Relaxed structures: MgCu6Zn6

One point defect at a time was put into MgCu6Zn6: Zn vacancy (6-fold site); Mg-on-Zn antisite (15-fold site). The perfect cell has 39 atoms. Its lattice was held, and the atoms relaxed.

MgCu6Zn6 (P6/mmm), relaxed in r2SCAN+D3(BJ):
{"group": "P6/mmm", "cell": {"a": 4.883, "c": 8.326}, "sites": [["Cu", "6i", 0, 0.5, 0.2465], ["Mg", "1a", 0, 0, 0], ["Zn", "2c", "1/3", "2/3", 0], ["Zn", "2d", "1/3", "2/3", 0.5], ["Zn", "2e", 0, 0, 0.3436]]}

A neutral Zn vacancy (6-fold site) in MgCu6Zn6 (P6/mmm), 39-atom cell, relaxed in r2SCAN:
{"group": "P-62m", "cell": {"a": 8.527, "c": 8.388}, "sites": [["Cu", "6i", 0, 0.1653, 0.2394], ["Cu", "12l", 0.1675, 0.499, 0.2484], ["Mg", "3f", 0, 0.7042, 0], ["Zn", "1b", 0, 0, 0.5], ["Zn", "2c", "1/3", "2/3", 0], ["Zn", "2d", "1/3", "2/3", 0.5], ["Zn", "3f", 0, 0.3539, 0], ["Zn", "3g", 0, 0.3328, 0.5], ["Zn", "6i", 0, 0.6692, 0.341]]}

A neutral Zn vacancy (6-fold site) in MgCu6Zn6 (P6/mmm), 39-atom cell, relaxed in PBEsol:
{"group": "P-62m", "cell": {"a": 8.494, "c": 8.36}, "sites": [["Cu", "6i", 0, 0.8346, 0.2387], ["Cu", "12l", 0.1675, 0.6685, 0.2488], ["Mg", "3f", 0, 0.2926, 0], ["Zn", "1b", 0, 0, 0.5], ["Zn", "2c", "1/3", "2/3", 0], ["Zn", "2d", "1/3", "2/3", 0.5], ["Zn", "3f", 0, 0.6437, 0], ["Zn", "3g", 0, 0.6684, 0.5], ["Zn", "6i", 0, 0.331, 0.3412]]}

A neutral Zn vacancy (6-fold site) in MgCu6Zn6 (P6/mmm), 39-atom cell, relaxed in r2SCAN+D3(BJ):
{"group": "P-62m", "cell": {"a": 8.457, "c": 8.326}, "sites": [["Cu", "6i", 0, 0.8349, 0.2374], ["Cu", "12l", 0.1674, 0.6684, 0.2483], ["Mg", "3f", 0, 0.2975, 0], ["Zn", "1b", 0, 0, 0.5], ["Zn", "2c", "1/3", "2/3", 0], ["Zn", "2d", "1/3", "2/3", 0.5], ["Zn", "3f", 0, 0.6463, 0], ["Zn", "3g", 0, 0.6688, 0.5], ["Zn", "6i", 0, 0.3305, 0.3424]]}

A neutral Mg-on-Zn antisite (15-fold site) in MgCu6Zn6 (P6/mmm), 39-atom cell, relaxed in r2SCAN:
{"group": "P-62m", "cell": {"a": 8.527, "c": 8.388}, "sites": [["Cu", "6i", 0, 0.1688, 0.24], ["Cu", "12l", 0.1661, 0.5019, 0.2472], ["Mg", "1b", 0, 0, 0.5], ["Mg", "3f", 0, 0.6702, 0], ["Zn", "1a", 0, 0, 0], ["Zn", "2c", "1/3", "2/3", 0], ["Zn", "2d", "1/3", "2/3", 0.5], ["Zn", "3f", 0, 0.3398, 0], ["Zn", "3g", 0, 0.3391, 0.5], ["Zn", "6i", 0, 0.6698, 0.3428]]}

A neutral Mg-on-Zn antisite (15-fold site) in MgCu6Zn6 (P6/mmm), 39-atom cell, relaxed in PBEsol:
{"group": "P-62m", "cell": {"a": 8.494, "c": 8.36}, "sites": [["Cu", "6i", 0, 0.8312, 0.2402], ["Cu", "12l", 0.1661, 0.6645, 0.2472], ["Mg", "1b", 0, 0, 0.5], ["Mg", "3f", 0, 0.3298, 0], ["Zn", "1a", 0, 0, 0], ["Zn", "2c", "1/3", "2/3", 0], ["Zn", "2d", "1/3", "2/3", 0.5], ["Zn", "3f", 0, 0.6602, 0], ["Zn", "3g", 0, 0.6608, 0.5], ["Zn", "6i", 0, 0.3306, 0.3429]]}

A neutral Mg-on-Zn antisite (15-fold site) in MgCu6Zn6 (P6/mmm), 39-atom cell, relaxed in r2SCAN+D3(BJ):
{"group": "P-62m", "cell": {"a": 8.457, "c": 8.326}, "sites": [["Cu", "6i", 0, 0.8313, 0.2402], ["Cu", "12l", 0.1661, 0.6644, 0.247], ["Mg", "1b", 0, 0, 0.5], ["Mg", "3f", 0, 0.33, 0], ["Zn", "1a", 0, 0, 0], ["Zn", "2c", "1/3", "2/3", 0], ["Zn", "2d", "1/3", "2/3", 0.5], ["Zn", "3f", 0, 0.6605, 0], ["Zn", "3g", 0, 0.6614, 0.5], ["Zn", "6i", 0, 0.3305, 0.3439]]}
